Crystal record: XeF4 (I4/m)

The starting structure is Materials Project mp-23185.

Method
The geometry is from HSE06+D3 (VASP, 520 eV cutoff) under symmetry constraints. Single-point runs followed with TASK (VASP). Values from r2SCAN+D3(BJ) (our DFT code) and the machine-learned potential PET-MAD-S 1.6+D3(BJ) follow a separate relaxation.

Computing times, on virtual CPUs of a shared AMD EPYC server
Method | k-points | One run
HSE06+D3 (VASP) | 4×4×4 | not given
r2SCAN+D3(BJ) (our DFT code) | 7×7×7 | 40 s on 1 CPU
mBJ (VASP) | 7×7×7 | not given
TASK (VASP) | 7×7×7 | not given
DD-r2SCANH (VASP) | 4×4×4 | not given
HSE06+BSE (VASP) | 8×8×8 | not given
PET-MAD-S 1.6+D3(BJ) | n/a | under 1 s on 1 CPU
One run is the wall time to compute the 5-atom cell from scratch, at fixed geometry with those k-points, plus any analysis of its bands, orbitals and charges, which differs between methods. One run of DD-r2SCANH (VASP) leaves out the run for its permittivity. Semilocal runs correct the energies, forces and stresses of HSE06+D3 (VASP) for a coarse k-mesh, and a single run's time leaves them out. The time of a method with +BSE in its name includes its semilocal bands and screening, but not the run whose gap it borrows.

Spin-orbit coupling is left out of the properties listed below, though the crystal holds Xe. HSE06+D3 (VASP): In tests on layered crystals, this functional mostly had a layer's own lattice within 1%, but put the layers 2 to 3% too far apart. TASK is a meta-GGA for band gaps, whose exchange depends strongly on the kinetic energy density, with LDA correlation. The HSE06+D3 k-mesh is coarse, which can put its gap about 0.05 eV off.

Structure
The crystal is tetragonal (I4/m). Its primitive cell in fractional coordinates:
a, b, c = 4.796, 4.796, 4.796 Å; α, β, γ = 108.86°, 108.86°, 110.7°
F 0.1762 0.3016 0.4778
F 0.8238 0.6984 0.5222
F 0.3016 0.8238 0.1254
F 0.6984 0.1762 0.8746
Xe 0 0 0

Xe has 4 F at 1.95 Å.

Stability
At 0 K, rVV10 in our DFT code finds no imaginary vibration at the zone centre.

Properties
Property | Method and value
Band gap (eV) | HSE06+D3 gives 5.30, r2SCAN+D3(BJ) gives 3.81, TASK gives 4.59
Formation energy (eV/atom) | r2SCAN+D3(BJ) gives −0.703, PET-MAD-S 1.6+D3(BJ) gives −0.678
Volume per atom (Å³) | HSE06+D3 gives 16.98, r2SCAN+D3(BJ) gives 15.56, PET-MAD-S 1.6+D3(BJ) gives 15.43
Bulk modulus (GPa) | PET-MAD-S 1.6+D3(BJ) gives 17
Harmonic-mean electron mass (m_e) | r2SCAN+D3(BJ) gives 2.037
Harmonic-mean hole mass (m_e) | r2SCAN+D3(BJ) gives 3.03, TASK gives 4.62
Shear modulus (GPa) | PET-MAD-S 1.6+D3(BJ) gives 6

In HSE06+D3 the gap is indirect; the valence edge is mainly Xe p and F p. The hybrid DD-r2SCANH in the program VASP disagrees on the band gap, giving 7.90 eV. Excitons were added by the Bethe-Salpeter equation (HSE06+BSE, in VASP), on PBEsol bands moved rigidly to the gap of HSE06+D3. In tests, such excitons' binding energies lay up to 35% above those of published calculations. The ions are held still. In a polar crystal their screening weakens the real binding, at times severalfold if it is well under 1 eV. HSE06's gap is often 1 to 3 eV too narrow in a wide-gap crystal, and about 1 eV in a thin film, which puts the excitons too low by as much, and an index up to 15% too high. In HSE06+BSE, the lowest direct exciton's binding energy is 3.47 eV and the lowest bright exciton's energy is 3.58 eV. The binding energy counts from the smallest direct gap, and that exciton is dark or weak.